Relaxed structures: Sb4Se3Te3

Films of Sb4Se3Te3 were cut with (001), (010) or (100) faces. Each has the bulk's composition, and bare surfaces. Indices refer to the conventional cell of the ordered crystal (Immm). The in-plane lattice was held at the bulk's, and all atoms relaxed.

The (001) surface of Sb4Se3Te3 (Immm), 10.8 Å film, relaxed in r2SCAN:
10
Lattice="6.1707 0 0 0 4.2354 0 0 0 21.678" pbc="T T F"
Sb 3.085 0 6.494
Se 0 0 6.634
Sb 0 2.118 8.453
Te 3.085 2.118 8.501
Te 0 0 10.839
Se 3.085 0 10.839
Sb 0 2.118 13.225
Te 3.085 2.118 13.177
Se 0 0 15.044
Sb 3.085 0 15.184

The (001) surface of Sb4Se3Te3 (Immm), 10.8 Å film, relaxed in PBEsol:
10
Lattice="6.0496 0 0 0 4.2612 0 0 0 21.678" pbc="T T F"
Sb 3.025 0 6.599
Se 0 0 6.716
Sb 0 2.131 8.502
Te 3.025 2.131 8.598
Te 0 0 10.839
Se 3.025 0 10.839
Te 3.025 2.131 13.08
Sb 0 2.131 13.176
Se 0 0 14.962
Sb 3.025 0 15.079

The (010) surface of Sb4Se3Te3 (Immm), 9.1 Å film, relaxed in r2SCAN:
30
Lattice="22.5333 0 0 0 4.2354 0 0 0 19.0495" pbc="T T F"
Sb 2.365 0 6.447
Sb 20.168 0 6.447
Te 8.86 2.118 6.493
Te 13.673 2.118 6.493
Sb 6.874 0 6.62
Sb 15.659 0 6.62
Te 0 2.118 6.735
Se 4.187 2.118 6.69
Se 18.346 2.118 6.69
Se 11.267 0 6.775
Te 2.348 0 9.525
Se 6.852 0 9.525
Te 11.267 0 9.525
Se 15.682 0 9.525
Te 20.185 0 9.525
Se 0 2.118 9.525
Sb 4.456 2.118 9.525
Sb 8.951 2.118 9.525
Sb 13.582 2.118 9.525
Sb 18.077 2.118 9.525
Se 11.267 0 12.275
Te 0 2.118 12.314
Sb 6.874 0 12.429
Sb 15.659 0 12.429
Se 4.187 2.118 12.359
Se 18.346 2.118 12.359
Sb 2.365 0 12.603
Sb 20.168 0 12.603
Te 8.86 2.118 12.557
Te 13.673 2.118 12.557

The (100) surface of Sb4Se3Te3 (Immm), 8.5 Å film, relaxed in r2SCAN:
40
Lattice="22.5333 0 0 0 6.1707 0 0 0 19.3923" pbc="T T F"
Te 8.285 3.085 6.071
Te 14.248 3.085 6.071
Sb 8.548 0 6.448
Sb 13.985 0 6.448
Se 0 0 6.669
Sb 4.105 0 6.857
Sb 18.428 0 6.857
Te 0 3.085 6.949
Se 3.942 3.085 6.93
Se 18.591 3.085 6.93
Te 11.267 0 7.818
Se 6.497 0 8.202
Se 16.036 0 8.202
Se 11.267 3.085 8.182
Sb 6.731 3.085 8.361
Sb 15.802 3.085 8.361
Sb 2.163 3.085 8.846
Sb 20.37 3.085 8.846
Te 2.206 0 9.087
Te 20.327 0 9.087
Te 9.06 3.085 10.305
Te 13.473 3.085 10.305
Sb 9.104 0 10.546
Sb 13.43 0 10.546
Sb 4.535 0 11.032
Sb 17.998 0 11.032
Se 0 0 11.21
Se 4.769 3.085 11.19
Se 17.764 3.085 11.19
Te 0 3.085 11.574
Te 11.267 0 12.443
Se 7.324 0 12.463
Se 15.209 0 12.463
Sb 7.161 3.085 12.535
Sb 15.372 3.085 12.535
Se 11.267 3.085 12.723
Sb 2.718 3.085 12.944
Sb 19.815 3.085 12.944
Te 2.981 0 13.321
Te 19.552 0 13.321

The (100) surface of Sb4Se3Te3 (Immm), 8.5 Å film, relaxed in PBEsol:
40
Lattice="21.6197 0 0 0 6.0496 0 0 0 19.3923" pbc="T T F"
Te 7.697 3.025 5.906
Te 13.923 3.025 5.906
Sb 7.921 0 6.329
Sb 13.699 0 6.329
Sb 3.295 0 6.934
Sb 18.325 0 6.934
Se 3.508 3.025 7.04
Se 18.111 3.025 7.04
Se 0 0 7.102
Te 0 3.025 7.356
Te 10.81 0 7.539
Se 10.81 3.025 7.703
Se 5.932 0 8.098
Se 15.688 0 8.098
Sb 6.099 3.025 8.2
Sb 15.521 3.025 8.2
Sb 2.064 3.025 9.35
Sb 19.556 3.025 9.35
Te 2.074 0 9.545
Te 19.546 0 9.545
Te 8.736 3.025 9.847
Te 12.883 3.025 9.847
Sb 8.746 0 10.042
Sb 12.874 0 10.042
Sb 4.711 0 11.193
Sb 16.909 0 11.193
Se 4.878 3.025 11.295
Se 16.742 3.025 11.295
Se 0 0 11.689
Te 0 3.025 11.853
Te 10.81 0 12.037
Se 10.81 3.025 12.291
Se 7.301 0 12.352
Se 14.318 0 12.352
Sb 7.515 3.025 12.458
Sb 14.105 3.025 12.458
Sb 2.889 3.025 13.063
Sb 18.731 3.025 13.063
Te 3.113 0 13.486
Te 18.507 0 13.486
